Relaxed structures: WS2

Biaxial strain was applied to WS2 in the (0001) plane. Positive strain is tensile. The atoms and the rest of the lattice relaxed, so that the only stress is the imposed one.

WS2 (P63/mmc), +4.5% biaxial strain in the (0001) plane, relaxed in PBE+D3(BJ) (VASP):
{"group": "P6_3/mmc", "cell": {"a": 3.296, "c": 11.964}, "sites": [["S", "4f", "1/3", "2/3", 0.6224], ["W", "2c", "1/3", "2/3", 0.25]]}

WS2 (P63/mmc), +4.5% biaxial strain in the (0001) plane, other dimensions held, relaxed in PBE+D3(BJ) (VASP):
{"group": "P6_3/mmc", "cell": {"a": 3.296, "c": 12.13}, "sites": [["S", "4f", "1/3", "2/3", 0.624], ["W", "2c", "1/3", "2/3", 0.25]]}
